Relaxed structures from a DFT study of Ce on Si's site in Si (Fd-3m)

They can include metastable forms and reference structures, such as a clean host or a free molecule. Learned potentials proposed many of the starting structures, and made any amorphous part.

A periodic cell (CeSi53, charge +2, net moment 2 μB), relaxed in DD-RSH-CAM:
54
Lattice="8.1665 -8.1665 0 8.1665 0 8.1665 0 -8.1665 8.1665" pbc="T T T"
Ce 8.722 -7.346 1.791
Si 2.44 -1.083 2.064
Si 4.925 -3.566 2.159
Si 6.801 -5.442 2.432
Si 8.86 -10.249 3.35
Si 5.981 -7.461 3.427
Si 3.372 -4.826 3.435
Si 7.532 -8.785 4.665
Si 10.143 -6.175 4.66
Si 2.058 -3.416 4.772
Si 4.784 -0.694 4.769
Si 4.662 -6.142 4.892
Si 7.501 -3.3 4.894
Si 6.139 -10.189 5.988
Si 8.872 -12.999 6.115
Si 11.577 -10.211 6.112
Si 8.838 -7.479 6.11
Si 6.116 -4.757 6.135
Si 3.317 -7.538 6.229
Si 7.563 -11.487 7.341
Si 12.857 -6.195 7.341
Si 4.834 -8.867 7.435
Si 10.213 -8.845 7.439
Si 10.229 -3.479 7.432
Si 7.484 -6.122 7.465
Si 4.76 -3.395 7.48
Si 1.862 -6.278 7.593
Si 7.646 -0.501 7.597
Si 6.132 -12.927 8.511
Si 3.649 -10.459 8.707
Si 11.517 -12.977 8.763
Si 8.848 -10.187 8.815
Si 14.341 -10.155 8.765
Si 6.143 -7.501 8.828
Si 11.553 -7.48 8.815
Si 8.86 -4.782 8.829
Si 10.221 -11.558 10.129
Si 12.921 -8.856 10.129
Si 4.763 -6.115 10.127
Si 7.477 -3.4 10.131
Si 7.507 -8.841 10.186
Si 10.2 -6.144 10.187
Si 11.609 -15.67 11.511
Si 14.302 -12.943 11.508
Si 11.56 -10.198 11.538
Si 8.82 -12.787 11.593
Si 6.188 -10.182 11.599
Si 8.856 -7.496 11.57
Si 12.937 -11.578 12.831
Si 10.214 -8.855 12.92
Si 7.484 -6.123 12.885
Si 11.549 -12.95 14.151
Si 14.363 -15.68 14.283
Si 8.898 -10.126 14.398

A periodic cell (CeSi53, charge +1, net moment 1 μB), relaxed in DD-RSH-CAM:
54
Lattice="8.1665 -8.1665 0 8.1665 0 8.1665 0 -8.1665 8.1665" pbc="T T T"
Ce 8.95 -7.602 1.823
Si 4.624 -3.277 2.122
Si 7.02 -5.68 2.185
Si 2.705 -1.36 2.466
Si 6.049 -7.482 3.389
Si 3.354 -4.789 3.431
Si 8.861 -10.361 3.452
Si 7.528 -8.819 4.682
Si 10.162 -6.189 4.675
Si 4.731 -6.124 4.788
Si 7.466 -3.385 4.786
Si 2.023 -3.505 4.882
Si 4.854 -0.675 4.89
Si 6.131 -10.199 6.019
Si 11.576 -10.232 6.143
Si 3.327 -7.464 6.125
Si 8.844 -7.5 6.116
Si 6.106 -4.762 6.125
Si 8.813 -13.017 6.21
Si 7.478 -11.517 7.432
Si 4.813 -8.79 7.368
Si 12.865 -6.126 7.436
Si 10.138 -3.47 7.364
Si 10.206 -8.86 7.468
Si 7.477 -6.129 7.45
Si 4.76 -3.417 7.508
Si 1.889 -6.295 7.566
Si 7.646 -0.555 7.567
Si 3.405 -10.227 8.576
Si 5.922 -12.738 8.714
Si 11.505 -12.999 8.751
Si 8.828 -10.199 8.838
Si 14.343 -10.165 8.752
Si 6.133 -7.498 8.825
Si 11.545 -7.482 8.837
Si 8.844 -4.785 8.826
Si 10.212 -11.587 10.136
Si 12.932 -8.867 10.136
Si 4.754 -6.124 10.137
Si 7.468 -3.41 10.14
Si 7.482 -8.841 10.2
Si 10.186 -6.136 10.199
Si 14.287 -12.946 11.534
Si 11.555 -10.211 11.514
Si 11.711 -15.691 11.617
Si 8.825 -12.877 11.554
Si 6.132 -10.171 11.601
Si 8.832 -7.487 11.579
Si 12.916 -11.574 12.853
Si 10.209 -8.862 12.895
Si 7.466 -6.123 12.922
Si 11.54 -12.96 14.18
Si 8.81 -10.154 14.285
Si 14.367 -15.633 14.387

A periodic cell (CeSi53, net moment 2 μB), relaxed in DD-RSH-CAM:
54
Lattice="8.1665 -8.1665 0 8.1665 0 8.1665 0 -8.1665 8.1665" pbc="T T T"
Ce 9.045 -7.712 1.745
Si 7.117 -5.763 2.11
Si 4.611 -3.271 2.062
Si 2.808 -1.452 2.657
Si 6.071 -7.467 3.369
Si 3.375 -4.778 3.407
Si 8.843 -10.339 3.482
Si 7.5 -8.813 4.702
Si 10.153 -6.15 4.7
Si 4.734 -6.133 4.755
Si 7.474 -3.385 4.754
Si 2.027 -3.51 4.862
Si 4.848 -0.681 4.857
Si 6.109 -10.193 6.043
Si 11.567 -10.223 6.133
Si 8.836 -7.491 6.119
Si 3.338 -7.446 6.106
Si 6.107 -4.762 6.102
Si 8.816 -13.009 6.199
Si 7.459 -11.537 7.431
Si 4.773 -8.789 7.384
Si 12.878 -6.114 7.429
Si 10.133 -3.432 7.38
Si 10.198 -8.856 7.47
Si 1.903 -6.28 7.541
Si 7.466 -6.121 7.455
Si 4.757 -3.414 7.49
Si 7.628 -0.569 7.527
Si 3.332 -10.161 8.634
Si 11.507 -12.988 8.749
Si 5.924 -12.752 8.741
Si 14.334 -10.165 8.747
Si 8.816 -10.206 8.827
Si 6.116 -7.496 8.825
Si 11.548 -7.474 8.825
Si 8.84 -4.771 8.825
Si 10.203 -11.586 10.136
Si 12.935 -8.854 10.134
Si 4.74 -6.123 10.146
Si 7.47 -3.393 10.148
Si 7.47 -8.847 10.194
Si 10.189 -6.128 10.193
Si 8.814 -12.889 11.537
Si 14.279 -12.935 11.536
Si 11.548 -10.199 11.503
Si 11.679 -15.658 11.647
Si 6.114 -10.199 11.573
Si 8.824 -7.483 11.561
Si 12.906 -11.561 12.856
Si 10.2 -8.851 12.889
Si 7.463 -6.12 12.915
Si 11.535 -12.932 14.206
Si 8.797 -10.166 14.265
Si 14.349 -15.639 14.366

A periodic cell (CeSi53, charge -1, net moment 1 μB), relaxed in DD-RSH-CAM:
54
Lattice="8.1665 -8.1665 0 8.1665 0 8.1665 0 -8.1665 8.1665" pbc="T T T"
Ce 9.313 -7.737 1.616
Si 7.275 -5.886 1.983
Si 4.704 -3.308 2.001
Si 2.918 -1.526 2.889
Si 6.106 -7.404 3.342
Si 3.424 -4.741 3.381
Si 8.818 -10.242 3.461
Si 7.48 -8.759 4.7
Si 4.753 -6.115 4.73
Si 10.17 -6.088 4.718
Si 7.512 -3.361 4.747
Si 2.084 -3.407 4.786
Si 4.88 -0.682 4.858
Si 8.862 -12.917 6.119
Si 6.114 -10.15 6.062
Si 8.851 -7.458 6.118
Si 3.381 -7.413 6.095
Si 6.124 -4.738 6.088
Si 11.594 -10.192 6.157
Si 7.483 -11.512 7.41
Si 4.76 -8.773 7.423
Si 1.937 -6.189 7.447
Si 12.92 -6.09 7.422
Si 10.178 -3.37 7.427
Si 10.216 -8.822 7.477
Si 7.479 -6.091 7.461
Si 4.789 -3.39 7.494
Si 7.661 -0.535 7.538
Si 11.523 -12.954 8.739
Si 6.007 -12.775 8.74
Si 14.352 -10.131 8.747
Si 8.837 -10.189 8.821
Si 3.353 -10.121 8.757
Si 6.125 -7.467 8.836
Si 11.579 -7.445 8.821
Si 8.858 -4.737 8.831
Si 10.214 -11.57 10.145
Si 12.96 -8.821 10.144
Si 7.489 -8.83 10.194
Si 4.732 -6.104 10.158
Si 10.22 -6.098 10.19
Si 7.481 -3.354 10.152
Si 8.803 -12.885 11.518
Si 14.286 -12.906 11.537
Si 11.563 -10.17 11.502
Si 6.132 -10.201 11.56
Si 8.85 -7.458 11.555
Si 11.691 -15.621 11.706
Si 12.919 -11.526 12.868
Si 10.219 -8.825 12.899
Si 7.486 -6.089 12.903
Si 11.555 -12.888 14.237
Si 8.82 -10.148 14.28
Si 14.382 -15.624 14.36

A periodic cell (CeSi53, charge -2, net moment 2 μB), relaxed in DD-RSH-CAM:
54
Lattice="8.1665 -8.1665 0 8.1665 0 8.1665 0 -8.1665 8.1665" pbc="T T T"
Ce 8.312 -7.074 1.547
Si 2.187 -0.792 1.887
Si 4.838 -3.48 1.995
Si 6.623 -5.236 2.941
Si 8.923 -10.194 3.314
Si 3.398 -4.742 3.394
Si 6.026 -7.494 3.55
Si 7.539 -8.863 4.703
Si 10.24 -6.192 4.696
Si 2.016 -3.402 4.733
Si 4.794 -0.646 4.727
Si 7.467 -3.36 4.811
Si 4.678 -6.088 4.851
Si 8.908 -12.97 6.12
Si 6.17 -10.232 6.075
Si 11.591 -10.209 6.083
Si 8.869 -7.503 6.106
Si 3.35 -7.496 6.17
Si 6.11 -4.743 6.168
Si 7.519 -11.602 7.434
Si 4.792 -8.873 7.422
Si 12.971 -6.167 7.423
Si 10.242 -3.441 7.409
Si 10.229 -8.864 7.464
Si 1.902 -6.276 7.524
Si 7.499 -6.135 7.466
Si 4.755 -3.38 7.514
Si 7.658 -0.572 7.471
Si 11.515 -12.992 8.741
Si 14.374 -10.149 8.736
Si 6.195 -13.023 8.77
Si 3.507 -10.322 8.761
Si 8.846 -10.23 8.822
Si 6.127 -7.506 8.818
Si 11.592 -7.48 8.817
Si 8.874 -4.765 8.811
Si 4.745 -6.128 10.149
Si 7.503 -3.373 10.145
Si 10.214 -11.609 10.16
Si 7.484 -8.864 10.188
Si 12.996 -8.831 10.154
Si 10.223 -6.125 10.181
Si 11.581 -15.725 11.489
Si 14.315 -12.943 11.501
Si 11.595 -10.21 11.517
Si 6.108 -10.221 11.561
Si 8.854 -7.494 11.551
Si 8.892 -12.874 11.682
Si 12.952 -11.589 12.874
Si 10.232 -8.865 12.893
Si 7.492 -6.12 12.908
Si 11.595 -12.989 14.234
Si 14.346 -15.708 14.284
Si 8.868 -10.198 14.301

A periodic cell (CeSi53, net moment 2 μB), relaxed in DD-RSH-CAM:
54
Lattice="8.1665 -8.1665 0 8.1665 0 8.1665 0 -8.1665 8.1665" pbc="T T T"
Ce 9.095 -7.829 1.629
Si 7.258 -5.878 2.016
Si 4.602 -3.261 2.032
Si 2.821 -1.469 2.755
Si 6.089 -7.445 3.355
Si 3.377 -4.758 3.391
Si 8.812 -10.319 3.485
Si 7.48 -8.792 4.711
Si 4.727 -6.118 4.732
Si 10.131 -6.133 4.707
Si 7.463 -3.367 4.729
Si 4.826 -0.679 4.837
Si 2.032 -3.495 4.853
Si 6.105 -10.197 6.058
Si 11.564 -10.215 6.136
Si 8.831 -7.487 6.127
Si 3.357 -7.442 6.104
Si 6.109 -4.756 6.083
Si 8.823 -13.005 6.203
Si 7.455 -11.547 7.44
Si 4.766 -8.787 7.401
Si 12.893 -6.112 7.44
Si 10.13 -3.431 7.399
Si 10.197 -8.852 7.477
Si 7.458 -6.114 7.453
Si 4.759 -3.414 7.473
Si 7.646 -0.575 7.527
Si 1.902 -6.301 7.555
Si 3.263 -10.097 8.66
Si 11.508 -12.977 8.759
Si 5.938 -12.766 8.772
Si 8.815 -10.208 8.829
Si 14.326 -10.167 8.755
Si 6.117 -7.492 8.83
Si 11.553 -7.472 8.828
Si 8.836 -4.777 8.831
Si 10.199 -11.581 10.148
Si 12.938 -8.847 10.145
Si 4.744 -6.111 10.145
Si 7.462 -3.397 10.146
Si 7.47 -8.847 10.198
Si 10.191 -6.13 10.198
Si 8.801 -12.894 11.532
Si 11.548 -10.195 11.51
Si 11.649 -15.626 11.637
Si 14.276 -12.93 11.559
Si 6.091 -10.197 11.556
Si 8.826 -7.486 11.567
Si 12.898 -11.556 12.87
Si 10.202 -8.85 12.902
Si 7.467 -6.124 12.923
Si 11.538 -12.934 14.222
Si 8.8 -10.186 14.262
Si 14.342 -15.647 14.364

A periodic cell (CeSi53, charge -1, net moment 1 μB), relaxed in DD-RSH-CAM:
54
Lattice="8.1665 -8.1665 0 8.1665 0 8.1665 0 -8.1665 8.1665" pbc="T T T"
Ce 9.061 -7.786 1.767
Si 4.627 -3.294 2.048
Si 7.142 -5.789 2.091
Si 2.856 -1.502 2.727
Si 6.07 -7.464 3.372
Si 3.372 -4.774 3.406
Si 8.844 -10.353 3.496
Si 7.496 -8.797 4.691
Si 10.146 -6.131 4.695
Si 7.469 -3.388 4.737
Si 4.724 -6.135 4.757
Si 4.83 -0.689 4.832
Si 2.031 -3.518 4.864
Si 6.108 -10.178 6.044
Si 11.575 -10.233 6.141
Si 8.834 -7.484 6.12
Si 3.327 -7.447 6.122
Si 6.104 -4.759 6.102
Si 8.827 -13.019 6.209
Si 7.469 -11.528 7.42
Si 10.203 -8.851 7.449
Si 4.765 -8.786 7.394
Si 12.875 -6.12 7.415
Si 10.127 -3.421 7.384
Si 7.461 -6.117 7.457
Si 4.767 -3.418 7.495
Si 7.636 -0.567 7.529
Si 1.889 -6.298 7.575
Si 5.938 -12.766 8.727
Si 3.316 -10.147 8.668
Si 11.499 -12.979 8.755
Si 8.82 -10.188 8.824
Si 14.339 -10.158 8.752
Si 6.107 -7.489 8.834
Si 11.544 -7.474 8.826
Si 8.834 -4.762 8.83
Si 10.206 -11.571 10.126
Si 12.934 -8.843 10.125
Si 4.728 -6.113 10.144
Si 7.471 -3.388 10.144
Si 7.467 -8.835 10.182
Si 10.187 -6.124 10.186
Si 8.819 -12.881 11.526
Si 14.277 -12.928 11.539
Si 11.552 -10.189 11.499
Si 11.663 -15.652 11.639
Si 6.109 -10.194 11.558
Si 8.828 -7.484 11.561
Si 12.91 -11.552 12.852
Si 10.201 -8.85 12.886
Si 7.461 -6.119 12.913
Si 11.529 -12.915 14.208
Si 8.788 -10.165 14.255
Si 14.345 -15.661 14.354
